Relaxed structures: AlSb

Biaxial strain was applied to AlSb in the (100) plane. Positive strain is tensile. The atoms and the rest of the lattice relaxed, so that the only stress is the imposed one.

AlSb (Pmmn), relaxed in PBE (VASP):
{"group": "Pmmn", "origin": 2, "cell": {"a": 4.052, "b": 5.683, "c": 4.135}, "sites": [["Al", "2a", 0.25, 0.25, 0.8045], ["Sb", "2b", 0.25, 0.75, 0.7027]]}

AlSb (Pmmn), relaxed in PBEsol (SIESTA):
{"group": "Pmmn", "origin": 2, "cell": {"a": 4.017, "b": 5.64, "c": 4.102}, "sites": [["Al", "2a", 0.25, 0.25, 0.8059], ["Sb", "2b", 0.25, 0.75, 0.7015]]}

AlSb (Pmmn), -1.6% biaxial strain in the (100) plane, relaxed in PBE (VASP):
{"group": "Pmmn", "origin": 2, "cell": {"a": 4.11, "b": 5.593, "c": 4.07}, "sites": [["Al", "2a", 0.25, 0.25, 0.8194], ["Sb", "2b", 0.25, 0.75, 0.692]]}

AlSb (Pmmn), -1.6% biaxial strain in the (100) plane, relaxed in r2SCAN (VASP):
{"group": "Pmmn", "origin": 2, "cell": {"a": 4.125, "b": 5.616, "c": 4.005}, "sites": [["Al", "2a", 0.25, 0.25, 0.7645], ["Sb", "2b", 0.25, 0.75, 0.7381]]}

AlSb (Pmmn), -1.6% biaxial strain in the (100) plane, relaxed in PBEsol (SIESTA):
{"group": "Pmmn", "origin": 2, "cell": {"a": 4.079, "b": 5.55, "c": 4.036}, "sites": [["Al", "2a", 0.25, 0.25, 0.8212], ["Sb", "2b", 0.25, 0.75, 0.6907]]}

AlSb (Pmmn), -0.8% biaxial strain in the (100) plane, relaxed in PBE (VASP):
{"group": "Pmmn", "origin": 2, "cell": {"a": 4.078, "b": 5.638, "c": 4.103}, "sites": [["Al", "2a", 0.25, 0.25, 0.8113], ["Sb", "2b", 0.25, 0.75, 0.6974]]}

AlSb (Pmmn), -0.8% biaxial strain in the (100) plane, relaxed in r2SCAN (VASP):
{"group": "Pmmn", "origin": 2, "cell": {"a": 4.095, "b": 5.662, "c": 4.038}, "sites": [["Al", "2a", 0.25, 0.25, 0.7575], ["Sb", "2b", 0.25, 0.75, 0.7437]]}

AlSb (Pmmn), -0.8% biaxial strain in the (100) plane, relaxed in PBEsol (SIESTA):
{"group": "Pmmn", "origin": 2, "cell": {"a": 4.046, "b": 5.595, "c": 4.069}, "sites": [["Al", "2a", 0.25, 0.25, 0.8138], ["Sb", "2b", 0.25, 0.75, 0.6956]]}

AlSb (Pmmn), +0.8% biaxial strain in the (100) plane, relaxed in PBE (VASP):
{"group": "Pmmn", "origin": 2, "cell": {"a": 4.018, "b": 5.729, "c": 4.169}, "sites": [["Al", "2a", 0.25, 0.25, 0.7955], ["Sb", "2b", 0.25, 0.75, 0.7099]]}

AlSb (Pmmn), +0.8% biaxial strain in the (100) plane, relaxed in PBEsol (SIESTA):
{"group": "Pmmn", "origin": 2, "cell": {"a": 3.986, "b": 5.685, "c": 4.135}, "sites": [["Al", "2a", 0.25, 0.25, 0.7981], ["Sb", "2b", 0.25, 0.75, 0.7078]]}

AlSb (Pmmn), +1.6% biaxial strain in the (100) plane, relaxed in PBE (VASP):
{"group": "Pmmn", "origin": 2, "cell": {"a": 3.98, "b": 5.775, "c": 4.203}, "sites": [["Al", "2a", 0.25, 0.25, 0.782], ["Sb", "2b", 0.25, 0.75, 0.7215]]}

AlSb (Pmmn), +1.6% biaxial strain in the (100) plane, relaxed in PBEsol (SIESTA):
{"group": "Pmmn", "origin": 2, "cell": {"a": 3.95, "b": 5.73, "c": 4.168}, "sites": [["Al", "2a", 0.25, 0.25, 0.786], ["Sb", "2b", 0.25, 0.75, 0.718]]}

AlSb (Pmmn), +1.6% biaxial strain in the (100) plane, other dimensions held, relaxed in PBE (VASP):
{"group": "Pmmn", "origin": 2, "cell": {"a": 4.05, "b": 5.775, "c": 4.203}, "sites": [["Al", "2a", 0.25, 0.25, 0.7889], ["Sb", "2b", 0.25, 0.75, 0.7156]]}

AlSb (Pmmn), +1.6% biaxial strain in the (100) plane, other dimensions held, relaxed in PBEsol (SIESTA):
{"group": "Pmmn", "origin": 2, "cell": {"a": 4.017, "b": 5.73, "c": 4.168}, "sites": [["Al", "2a", 0.25, 0.25, 0.7923], ["Sb", "2b", 0.25, 0.75, 0.7128]]}
